Crystal record: Sc4RuCo3 (P4/mmm)

The starting structure is a calculated one from the Alexandria database (agm005921791).

Structure relaxed by PBEsol in the program VASP. Also run on that structure: the hybrid HSE06 (VASP). Relaxed separately: the machine-learned potential SevenNet-l3i5 and rMS-RPBEl (VASP).

Computing times, on virtual CPUs of a shared Intel Xeon server
Method | k-points | One run
PBEsol (VASP) | 11×11×3 | not given
r2SCAN (Quantum ESPRESSO) | 11×11×3 | 8.6 min on 8 CPUs
rMS-RPBEl (VASP) | 11×11×3 | not given
HSE06 (VASP) | 12×12×4 | not given
RPA@r2SCAN (VASP) | n/a | not given
SevenNet-l3i5 | n/a | under 1 s on 1 CPU
PBEsol+DMFT (w2dynamics) | 12×12×4 | not given
One run is the wall time to compute the 8-atom cell from scratch, at fixed geometry with those k-points, plus any analysis of its bands, orbitals and charges, which differs between methods. HSE06 (VASP) takes its exact exchange from every second k-point along each axis. The RPA's time for a cell covers about twenty starts of its program, on the primitive cell and several k-meshes, which count as one run. DMFT's k-points and times are for primitive cells, which can have fewer atoms, and one run covers its bands and all the iterations of its loop.

The properties listed below are for a state with no moment on Co. HSE06 tends to make a metal's bands too wide and its moments too large, so a GGA is often nearer to measurement. rMS-RPBEl is a regularised meta-GGA “made simple”, meant for molecules on metals. The density of states is a broadened average over interpolated bands, and can be 20% or more from the value at the Fermi level itself. A review of the runs doubts the density of states from PBEsol (VASP), r2SCAN (Quantum ESPRESSO) and rMS-RPBEl (VASP), as the k-mesh, or the interpolation on it, may be too coarse.

{"space_group": "P4/mmm (No. 123)", "abc_angstrom": [3.104, 3.104, 12.362], "angles": [90, 90, 90], "sites": [["Sc", "2g", 0, 0, 0.1238], ["Sc", "2g", 0, 0, 0.3719], ["Co", "1c", 0.5, 0.5, 0], ["Co", "2h", 0.5, 0.5, 0.2452], ["Ru", "1d", 0.5, 0.5, 0.5]]}

At 0 K, SevenNet-l3i5 finds no imaginary vibration in a supercell of 32 atoms. The RPA's numerical error is about 5 meV per atom in a crystal with a clear gap and 15 in one without, or at times three times that, so it doesn't resolve smaller differences. Its formation energies count from magnetic elements whose own energies can be 0.1 to 0.2 eV per atom off. In RPA@r2SCAN (VASP), at the PBEsol geometry and so with some strain energy, this crystal's formation energy from the elements is −0.358 eV/atom.

Property | Method and value
Formation energy (eV/atom) | PBEsol gives −0.405, SevenNet-l3i5 gives −0.449, rMS-RPBEl gives −0.369
Volume per atom (Å³) | PBEsol gives 14.89, SevenNet-l3i5 gives 15.56, rMS-RPBEl gives 15.61
Bulk modulus (GPa) | SevenNet-l3i5 gives 128
Density of states at E_F (states/eV per atom) | PBEsol gives 0.37, HSE06 gives 0.18, rMS-RPBEl gives 0.33

It has no band gap in PBEsol. It has none in HSE06 either. With 15×15×4 k-points in place of 11×11×3, PBEsol gives a density of states at E_F of 0.43 states/eV per atom. Dynamical mean-field theory (PBEsol+DMFT in w2dynamics; U = 7.3 eV and J = 0.88 eV on Co d; U = 4.7 eV and J = 0.62 eV on Ru d) describes the paramagnet at 600 K. Such results depend on U and J. The paramagnet is a Fermi liquid. It has a mass enhancement of 1.3 and no large unscreened d moment.